Relaxed structures: SrBi2TiO6

Hydrostatic pressure was applied to SrBi2TiO6. The atoms and the lattice relaxed at each pressure.

SrBi2TiO6 (R3), relaxed in HSE06 (VASP):
{"group": "R3", "cell": {"a": 5.892, "c": 14.997}, "sites": [["Bi", "3a", 0, 0, 0.2207], ["Bi", "3a", 0, 0, 0.7149], ["O", "9b", 0.0779, 0.6699, 0.2777], ["O", "9b", 0.0909, 0.3493, 0.121], ["Sr", "3a", 0, 0, 0.9995], ["Ti", "3a", 0, 0, 0.5088]]}

SrBi2TiO6 (R3), relaxed in PBEsol (VASP):
{"group": "R3", "cell": {"a": 5.875, "c": 14.733}, "sites": [["Bi", "3a", 0, 0, 0.224], ["Bi", "3a", 0, 0, 0.7217], ["O", "9b", 0.0786, 0.6732, 0.2772], ["O", "9b", 0.0805, 0.3513, 0.1184], ["Sr", "3a", 0, 0, 0.9986], ["Ti", "3a", 0, 0, 0.5088]]}

SrBi2TiO6 (R3), at 3 GPa, relaxed in HSE06 (VASP):
{"group": "R3", "cell": {"a": 5.858, "c": 14.553}, "sites": [["Bi", "3a", 0, 0, 0.2788], ["Bi", "3a", 0, 0, 0.7763], ["O", "9b", 0.0065, 0.7471, 0.3886], ["O", "9b", 0.0168, 0.4181, 0.2148], ["Sr", "3a", 0, 0, 0.0032], ["Ti", "3a", 0, 0, 0.4913]]}

SrBi2TiO6 (R3), at 3 GPa, relaxed in PBEsol (VASP):
{"group": "R3", "cell": {"a": 5.849, "c": 14.363}, "sites": [["Bi", "3a", 0, 0, 0.2739], ["Bi", "3a", 0, 0, 0.7738], ["O", "9b", 0.0071, 0.7469, 0.3892], ["O", "9b", 0.017, 0.4123, 0.2166], ["Sr", "3a", 0, 0, 0.0036], ["Ti", "3a", 0, 0, 0.4913]]}

SrBi2TiO6 (R3), at 3 GPa, relaxed in r2SCAN (VASP):
{"group": "R3", "cell": {"a": 5.883, "c": 14.41}, "sites": [["Bi", "3a", 0, 0, 0.2752], ["Bi", "3a", 0, 0, 0.7741], ["O", "9b", 0.0075, 0.7481, 0.3886], ["O", "9b", 0.0167, 0.4154, 0.2164], ["Sr", "3a", 0, 0, 0.0043], ["Ti", "3a", 0, 0, 0.4914]]}

SrBi2TiO6 (R3), at 6 GPa, relaxed in HSE06 (VASP):
{"group": "R3", "cell": {"a": 5.834, "c": 14.206}, "sites": [["Bi", "3a", 0, 0, 0.2745], ["Bi", "3a", 0, 0, 0.774], ["O", "9b", 0.0076, 0.7487, 0.3883], ["O", "9b", 0.0163, 0.4159, 0.2165], ["Sr", "3a", 0, 0, 0.0055], ["Ti", "3a", 0, 0, 0.4915]]}

SrBi2TiO6 (R3), at 6 GPa, relaxed in PBEsol (VASP):
{"group": "R3", "cell": {"a": 5.83, "c": 14.026}, "sites": [["Bi", "3a", 0, 0, 0.2702], ["Bi", "3a", 0, 0, 0.7716], ["O", "9b", 0.0074, 0.7484, 0.3886], ["O", "9b", 0.0158, 0.4121, 0.2182], ["Sr", "3a", 0, 0, 0.006], ["Ti", "3a", 0, 0, 0.4916]]}

SrBi2TiO6 (R3), at 6 GPa, relaxed in r2SCAN (VASP):
{"group": "R3", "cell": {"a": 5.861, "c": 14.085}, "sites": [["Bi", "3a", 0, 0, 0.2715], ["Bi", "3a", 0, 0, 0.772], ["O", "9b", 0.0081, 0.7495, 0.3882], ["O", "9b", 0.0159, 0.4143, 0.2179], ["Sr", "3a", 0, 0, 0.0066], ["Ti", "3a", 0, 0, 0.4917]]}

SrBi2TiO6 (R3), at 12 GPa, relaxed in HSE06 (VASP):
{"group": "R3", "cell": {"a": 5.799, "c": 13.639}, "sites": [["Bi", "3a", 0, 0, 0.2683], ["Bi", "3a", 0, 0, 0.7701], ["O", "9b", 0.0084, 0.7511, 0.3873], ["O", "9b", 0.0148, 0.4146, 0.2193], ["Sr", "3a", 0, 0, 0.0095], ["Ti", "3a", 0, 0, 0.4922]]}

SrBi2TiO6 (R3), at 12 GPa, relaxed in PBEsol (VASP):
{"group": "R3", "cell": {"a": 5.797, "c": 13.475}, "sites": [["Bi", "3a", 0, 0, 0.2647], ["Bi", "3a", 0, 0, 0.7675], ["O", "9b", 0.0076, 0.7506, 0.3875], ["O", "9b", 0.0139, 0.4122, 0.2208], ["Sr", "3a", 0, 0, 0.01], ["Ti", "3a", 0, 0, 0.4926]]}

SrBi2TiO6 (R3), at 12 GPa, relaxed in r2SCAN (VASP):
{"group": "R3", "cell": {"a": 5.825, "c": 13.568}, "sites": [["Bi", "3a", 0, 0, 0.2661], ["Bi", "3a", 0, 0, 0.7683], ["O", "9b", 0.0084, 0.7515, 0.3872], ["O", "9b", 0.0143, 0.4136, 0.2204], ["Sr", "3a", 0, 0, 0.0103], ["Ti", "3a", 0, 0, 0.4924]]}
